Relaxed structures: LiV3O8

One point defect at a time was put into LiV3O8: O vacancy (site 5 of 8); O vacancy (site 7 of 8); O interstitial. The perfect cell has 48 atoms. Its lattice was held, and the atoms relaxed.

LiV3O8 (P21/m), relaxed in r2SCAN:
{"group": "P2_1/m", "cell": {"a": 6.687, "b": 3.547, "c": 11.737, "beta": 104.67}, "sites": [["Li", "2e", 0.1841, 0.25, 0.1818], ["O", "2e", 0.0527, 0.25, 0.4286], ["O", "2e", 0.1262, 0.75, 0.8268], ["O", "2e", 0.1775, 0.75, 0.0619], ["O", "2e", 0.181, 0.25, 0.6758], ["O", "2e", 0.237, 0.75, 0.3116], ["O", "2e", 0.3305, 0.75, 0.5494], ["O", "2e", 0.3928, 0.25, 0.9589], ["O", "2e", 0.4958, 0.75, 0.78], ["V", "2e", 0.1309, 0.75, 0.4192], ["V", "2e", 0.2696, 0.75, 0.6931], ["V", "2e", 0.3036, 0.75, 0.9618]]}

LiV3O8 (P21/m), relaxed in PBEsol:
{"group": "P2_1/m", "cell": {"a": 6.716, "b": 3.547, "c": 11.69, "beta": 104.63}, "sites": [["Li", "2e", 0.1826, 0.25, 0.1822], ["O", "2e", 0.0506, 0.25, 0.4289], ["O", "2e", 0.1282, 0.75, 0.8257], ["O", "2e", 0.178, 0.75, 0.0611], ["O", "2e", 0.1828, 0.25, 0.6752], ["O", "2e", 0.2302, 0.75, 0.3091], ["O", "2e", 0.3281, 0.75, 0.5477], ["O", "2e", 0.3939, 0.25, 0.9588], ["O", "2e", 0.4971, 0.75, 0.7789], ["V", "2e", 0.1266, 0.75, 0.4187], ["V", "2e", 0.2702, 0.75, 0.6926], ["V", "2e", 0.3055, 0.75, 0.9612]]}

A neutral O vacancy (site 5 of 8) in LiV3O8 (P21/m), 48-atom cell, spin-polarized, relaxed in r2SCAN:
47
Lattice="0 7.0943 0 6.6872 -3.5471 -0.011 -3.7332 0 -11.348" pbc="T T T"
V 0.817 2.66 -11.118
V 0.831 -0.887 -10.914
O 0.242 0.909 -10.917
O 0.242 4.412 -10.917
O -2.702 0.952 -10.615
O -2.702 4.369 -10.615
O 1.676 2.66 -9.541
O 1.619 -0.887 -9.389
Li -2.981 2.66 -9.228
Li -2.941 6.207 -9.184
O -0.993 -0.887 -8.947
O -0.942 2.66 -8.715
V 0.559 2.66 -8.147
V 0.231 -0.887 -7.914
O 3.557 -2.785 -7.799
O 3.557 1.011 -7.799
O 0.766 0.907 -7.668
O 0.766 4.414 -7.668
V 2.513 0.89 -6.587
V 2.513 4.431 -6.587
O 2.045 -0.887 -6.482
O 1.754 2.66 -6.442
O -0.621 6.207 -6.268
O 3.438 0.958 -5.121
O 3.438 4.363 -5.121
O 0.77 0.93 -4.912
O 0.77 4.391 -4.912
V 0.278 -0.887 -4.791
V 0.643 2.66 -4.478
O 2.125 -0.887 -3.755
O -0.754 6.207 -3.571
O 2.169 2.66 -3.538
V 2.716 0.809 -3.413
O -0.584 2.66 -3.443
V 2.716 4.511 -3.413
O 4.003 -2.527 -2.475
O 4.003 0.753 -2.475
Li -0.692 0.902 -2.118
Li -0.692 4.419 -2.118
O 1.357 0.834 -1.938
O 1.357 4.487 -1.938
O 5.698 2.66 -0.886
O 5.711 -0.887 -0.69
O 2.775 2.66 -0.566
O 2.74 -0.887 -0.414
V 2.155 0.881 -0.413
V 2.155 4.44 -0.413

A neutral O vacancy (site 5 of 8) in LiV3O8 (P21/m), 48-atom cell, spin-polarized, relaxed in PBEsol (doubtful):
47
Lattice="0 7.0943 0 6.7163 -3.5471 -0.0012 -3.7659 0 -11.3101" pbc="T T T"
V 0.793 2.66 -11.084
V 0.806 -0.887 -10.871
O 0.222 0.906 -10.874
O 0.222 4.415 -10.874
O -2.715 0.962 -10.576
O -2.715 4.359 -10.576
O 1.645 2.66 -9.501
O 1.601 -0.887 -9.344
Li -3.019 2.66 -9.224
Li -2.975 6.208 -9.16
O -1.011 -0.887 -8.897
O -0.971 2.66 -8.638
V 0.546 2.66 -8.104
V 0.221 -0.887 -7.87
O 3.529 -2.827 -7.775
O 3.529 1.053 -7.775
O 0.76 0.888 -7.647
O 0.76 4.433 -7.647
V 2.483 0.892 -6.563
V 2.483 4.428 -6.563
O 2.084 -0.887 -6.445
O 1.684 2.66 -6.402
O -0.589 6.208 -6.245
O 3.422 0.985 -5.09
O 3.422 4.336 -5.09
O 0.786 0.914 -4.883
O 0.786 4.407 -4.883
V 0.319 -0.887 -4.748
V 0.654 2.66 -4.473
O 2.149 -0.887 -3.736
O -0.598 2.66 -3.46
O 2.165 2.66 -3.501
O -0.727 6.208 -3.535
V 2.725 0.82 -3.404
V 2.725 4.501 -3.404
O 4.021 -2.542 -2.469
O 4.021 0.768 -2.469
Li -0.691 0.901 -2.112
Li -0.691 4.419 -2.112
O 1.374 0.829 -1.939
O 1.374 4.492 -1.939
O 5.724 2.66 -0.88
O 5.725 -0.887 -0.685
O 2.792 2.66 -0.57
O 2.756 -0.887 -0.407
V 2.18 0.882 -0.414
V 2.18 4.439 -0.414

A neutral O vacancy (site 7 of 8) in LiV3O8 (P21/m), 48-atom cell, spin-polarized, relaxed in r2SCAN:
47
Lattice="0 7.0943 0 6.6872 -3.5471 -0.011 -3.7332 0 -11.348" pbc="T T T"
O 0.222 0.834 -10.95
O 0.222 4.487 -10.95
V 0.815 2.66 -10.94
O -2.763 1.024 -10.697
O -2.763 4.297 -10.697
V 0.21 -0.887 -10.337
O 1.647 -0.887 -9.499
O 1.624 2.66 -9.437
Li -2.951 2.66 -9.299
Li 3.674 2.66 -9.143
O -0.918 -0.887 -9.033
O -0.952 2.66 -8.865
O 3.697 -2.681 -7.823
O 3.697 0.907 -7.823
V 0.291 2.66 -7.849
V 0.438 -0.887 -7.712
O 0.864 0.892 -7.658
O 0.864 4.428 -7.658
V 2.663 0.907 -6.593
V 2.663 4.414 -6.593
O 2.049 -0.887 -6.494
O 2.114 2.66 -6.475
O -0.534 2.66 -6.219
O -0.6 6.207 -6.183
O 3.574 -2.627 -5.122
O 3.574 0.854 -5.122
O 0.92 0.88 -4.852
O 0.92 4.44 -4.852
V 0.359 -0.887 -4.739
V 0.381 2.66 -4.72
O 2.159 -0.887 -3.681
O 2.198 2.66 -3.72
V 2.694 0.879 -3.489
O -0.658 2.66 -3.496
V 2.694 4.442 -3.489
O -0.693 6.207 -3.512
O 3.931 0.853 -2.463
O 3.931 4.468 -2.463
Li 5.934 -2.885 -2.283
Li 5.934 1.111 -2.283
O 1.282 0.928 -2
O 1.282 4.392 -2
O 5.676 2.66 -0.74
O 2.564 -0.887 -0.456
V 2.092 0.919 -0.499
O 2.789 2.66 -0.516
V 2.092 4.402 -0.499

A neutral O vacancy (site 7 of 8) in LiV3O8 (P21/m), 48-atom cell, spin-polarized, relaxed in PBEsol (doubtful):
47
Lattice="0 7.0943 0 6.7163 -3.5471 -0.0012 -3.7659 0 -11.3101" pbc="T T T"
O 0.2 0.833 -10.891
V 0.786 2.66 -10.885
O 0.2 4.488 -10.891
O -2.784 1.03 -10.663
O -2.784 4.291 -10.663
V 0.178 -0.887 -10.281
O 1.623 -0.887 -9.422
O 1.602 2.66 -9.378
Li -2.991 2.66 -9.247
Li 3.655 2.66 -9.08
O -0.958 -0.887 -8.949
O -0.974 2.66 -8.825
O 3.669 -2.672 -7.813
O 3.669 0.898 -7.813
V 0.28 2.66 -7.817
V 0.416 -0.887 -7.703
O 0.842 0.889 -7.624
O 0.842 4.432 -7.624
V 2.632 0.904 -6.578
V 2.632 4.416 -6.578
O 2.028 -0.887 -6.47
O 2.103 2.66 -6.446
O -0.526 2.66 -6.189
O -0.58 6.208 -6.18
O 3.557 -2.625 -5.113
O 3.557 0.851 -5.113
O 0.924 0.881 -4.847
O 0.924 4.44 -4.847
V 0.393 -0.887 -4.725
V 0.409 2.66 -4.697
O 2.17 -0.887 -3.674
O 2.215 2.66 -3.708
V 2.706 0.879 -3.475
O -0.625 2.66 -3.46
V 2.706 4.442 -3.475
O -0.665 6.208 -3.497
O 3.959 0.851 -2.462
O 3.959 4.47 -2.462
Li -0.744 0.678 -2.277
Li -0.744 4.642 -2.277
O 1.309 0.927 -2
O 1.309 4.394 -2
O 5.685 2.66 -0.72
V 2.118 0.918 -0.492
O 2.812 2.66 -0.511
V 2.118 4.403 -0.492
O 2.581 -0.887 -0.443

A neutral O interstitial in LiV3O8 (P21/m), 48-atom cell, relaxed in r2SCAN:
49
Lattice="0 7.0943 0 6.6872 -3.5471 -0.011 -3.7332 0 -11.348" pbc="T T T"
V 0.841 -0.885 -10.957
V 0.826 2.661 -10.96
O 0.234 0.895 -10.913
O 0.236 4.428 -10.916
O -2.702 0.888 -10.648
O -2.701 4.435 -10.648
O 1.659 -0.887 -9.441
Li -3.011 2.633 -9.393
O 1.626 2.661 -9.429
Li -2.982 6.199 -9.236
O -0.939 -0.884 -8.92
O -0.992 2.662 -8.876
V 0.308 2.663 -7.952
V 0.301 -0.884 -7.918
O 3.642 -2.818 -7.801
O 3.643 1.052 -7.797
O 0.837 0.896 -7.724
O 0.836 4.427 -7.723
O 2.163 -0.885 -6.583
V 2.624 0.899 -6.573
V 2.624 4.425 -6.574
O 1.975 2.662 -6.394
O -0.543 2.661 -6.286
O -0.532 6.208 -6.307
O 3.581 -2.697 -5.102
O 3.581 0.926 -5.101
O 1.004 0.833 -4.976
O 1.003 4.49 -4.975
V 0.397 2.661 -4.861
V 0.395 -0.886 -4.804
O 2.212 -0.886 -3.681
O 2.093 2.661 -3.701
O -0.744 1.96 -3.648
O -0.744 3.361 -3.647
O -0.629 6.209 -3.571
V 2.698 0.896 -3.493
V 2.698 4.427 -3.493
O 3.914 0.968 -2.464
O 3.915 4.354 -2.465
Li 6.006 -2.838 -2.057
O 1.345 0.863 -1.965
Li 6.006 1.045 -2.044
O 1.346 4.458 -1.965
O 5.69 -0.881 -0.763
O 5.704 2.659 -0.752
O 2.771 -0.886 -0.486
V 2.157 0.883 -0.453
O 2.754 2.661 -0.479
V 2.158 4.439 -0.453

A neutral O interstitial in LiV3O8 (P21/m), 48-atom cell, relaxed in PBEsol:
49
Lattice="0 7.0943 0 6.7163 -3.5471 -0.0012 -3.7659 0 -11.3101" pbc="T T T"
V 0.815 -0.885 -10.909
O 0.214 0.894 -10.871
V 0.801 2.661 -10.908
O 0.216 4.429 -10.874
O -2.721 0.892 -10.619
O -2.72 4.431 -10.618
O 1.643 -0.887 -9.396
Li -3.045 2.633 -9.371
O 1.607 2.661 -9.382
Li -3.013 6.2 -9.213
O -0.961 -0.885 -8.88
O -1.017 2.662 -8.84
V 0.293 -0.884 -7.886
V 0.285 2.663 -7.91
O 3.611 -2.827 -7.79
O 3.613 1.062 -7.785
O 0.823 0.894 -7.689
O 0.822 4.429 -7.689
O 2.153 -0.886 -6.555
V 2.599 0.898 -6.551
V 2.599 4.426 -6.552
O 1.962 2.662 -6.354
O -0.542 2.661 -6.257
O -0.528 6.209 -6.266
O 3.576 -2.695 -5.092
O 3.577 0.923 -5.09
O 1.008 0.834 -4.957
O 1.008 4.489 -4.957
V 0.41 -0.886 -4.776
V 0.419 2.661 -4.834
O 2.219 -0.886 -3.671
O 2.106 2.661 -3.688
O -0.728 1.962 -3.621
O -0.729 3.359 -3.62
V 2.706 0.894 -3.483
V 2.706 4.429 -3.483
O -0.612 6.209 -3.535
O 3.934 0.961 -2.457
O 3.935 4.361 -2.459
Li 6.037 -2.847 -2.025
O 1.36 0.864 -1.969
Li 6.037 1.053 -2.011
O 1.361 4.458 -1.968
O 5.708 -0.881 -0.748
O 5.725 2.659 -0.73
O 2.787 -0.886 -0.481
V 2.182 0.884 -0.457
O 2.774 2.661 -0.478
V 2.182 4.438 -0.456
